Relaxed structures: Ba2Pt4GeSb3

Biaxial strain was applied to Ba2Pt4GeSb3 in the (110) plane. Positive strain is tensile. The atoms and the rest of the lattice relaxed, so that the only stress is the imposed one.

Ba2Pt4GeSb3 (P-4m2), unstable to distortion according to a learned potential, relaxed in PBEsol (GPAW):
{"group": "P-4m2", "cell": {"a": 4.661, "c": 10.523}, "sites": [["Ba", "2g", 0, 0.5, 0.252], ["Ge", "1c", 0.5, 0.5, 0.5], ["Pt", "1a", 0, 0, 0], ["Pt", "1b", 0.5, 0.5, 0], ["Pt", "2g", 0, 0.5, 0.6161], ["Sb", "1d", 0, 0, 0.5], ["Sb", "2g", 0, 0.5, 0.8725]]}

Ba2Pt4GeSb3 (P-4m2), +0.8% biaxial strain in the (110) plane, relaxed in r2SCAN (VASP):
{"group": "C222", "cell": {"a": 6.6, "b": 6.716, "c": 10.653}, "sites": [["Ba", "4k", 0.25, 0.25, 0.2519], ["Ge", "2c", 0, 0.5, 0.5], ["Pt", "2a", 0, 0, 0], ["Pt", "2b", 0, 0.5, 0], ["Pt", "4k", 0.25, 0.25, 0.6142], ["Sb", "2d", 0, 0, 0.5], ["Sb", "4k", 0.25, 0.25, 0.8738]]}

Ba2Pt4GeSb3 (P-4m2), +0.8% biaxial strain in the (110) plane, relaxed in PBEsol (GPAW):
{"group": "C222", "cell": {"a": 6.53, "b": 6.644, "c": 10.608}, "sites": [["Ba", "4k", 0.25, 0.25, 0.252], ["Ge", "2c", 0, 0.5, 0.5], ["Pt", "2a", 0, 0, 0], ["Pt", "2b", 0, 0.5, 0], ["Pt", "4k", 0.25, 0.25, 0.6164], ["Sb", "2d", 0, 0, 0.5], ["Sb", "4k", 0.25, 0.25, 0.8725]]}

Ba2Pt4GeSb3 (P-4m2), +1.6% biaxial strain in the (110) plane, relaxed in r2SCAN (VASP):
{"group": "C222", "cell": {"a": 6.543, "b": 6.769, "c": 10.737}, "sites": [["Ba", "4k", 0.25, 0.25, 0.252], ["Ge", "2c", 0, 0.5, 0.5], ["Pt", "2a", 0, 0, 0], ["Pt", "2b", 0, 0.5, 0], ["Pt", "4k", 0.25, 0.25, 0.6141], ["Sb", "2d", 0, 0, 0.5], ["Sb", "4k", 0.25, 0.25, 0.874]]}

Ba2Pt4GeSb3 (P-4m2), +1.6% biaxial strain in the (110) plane, relaxed in PBEsol (GPAW):
{"group": "C222", "cell": {"a": 6.468, "b": 6.697, "c": 10.692}, "sites": [["Ba", "4k", 0.25, 0.25, 0.252], ["Ge", "2c", 0, 0.5, 0.5], ["Pt", "2a", 0, 0, 0], ["Pt", "2b", 0, 0.5, 0], ["Pt", "4k", 0.25, 0.25, 0.6165], ["Sb", "2d", 0, 0, 0.5], ["Sb", "4k", 0.25, 0.25, 0.8724]]}

Ba2Pt4GeSb3 (P-4m2), +2.4% biaxial strain in the (110) plane, relaxed in r2SCAN (VASP):
{"group": "C222", "cell": {"a": 6.481, "b": 6.823, "c": 10.822}, "sites": [["Ba", "4k", 0.25, 0.25, 0.2521], ["Ge", "2c", 0, 0.5, 0.5], ["Pt", "2a", 0, 0, 0], ["Pt", "2b", 0, 0.5, 0], ["Pt", "4k", 0.25, 0.25, 0.6139], ["Sb", "2d", 0, 0, 0.5], ["Sb", "4k", 0.25, 0.25, 0.8739]]}

Ba2Pt4GeSb3 (P-4m2), +2.4% biaxial strain in the (110) plane, relaxed in PBEsol (GPAW):
{"group": "C222", "cell": {"a": 6.404, "b": 6.75, "c": 10.776}, "sites": [["Ba", "4k", 0.25, 0.25, 0.252], ["Ge", "2c", 0, 0.5, 0.5], ["Pt", "2a", 0, 0, 0], ["Pt", "2b", 0, 0.5, 0], ["Pt", "4k", 0.25, 0.25, 0.6166], ["Sb", "2d", 0, 0, 0.5], ["Sb", "4k", 0.25, 0.25, 0.8722]]}

Ba2Pt4GeSb3 (P-4m2), +2.4% biaxial strain in the (110) plane, other dimensions held, relaxed in r2SCAN (VASP):
{"group": "C222", "cell": {"a": 6.663, "b": 6.823, "c": 10.822}, "sites": [["Ba", "4k", 0.25, 0.25, 0.2515], ["Ge", "2c", 0, 0.5, 0.5], ["Pt", "2a", 0, 0, 0], ["Pt", "2b", 0, 0.5, 0], ["Pt", "4k", 0.25, 0.25, 0.6116], ["Sb", "2d", 0, 0, 0.5], ["Sb", "4k", 0.25, 0.25, 0.8764]]}

Ba2Pt4GeSb3 (P-4m2), +2.4% biaxial strain in the (110) plane, other dimensions held, relaxed in PBEsol (GPAW):
{"group": "C222", "cell": {"a": 6.591, "b": 6.75, "c": 10.776}, "sites": [["Ba", "4k", 0.25, 0.25, 0.2513], ["Ge", "2c", 0, 0.5, 0.5], ["Pt", "2a", 0, 0, 0], ["Pt", "2b", 0, 0.5, 0], ["Pt", "4k", 0.25, 0.25, 0.6151], ["Sb", "2d", 0, 0, 0.5], ["Sb", "4k", 0.25, 0.25, 0.8745]]}
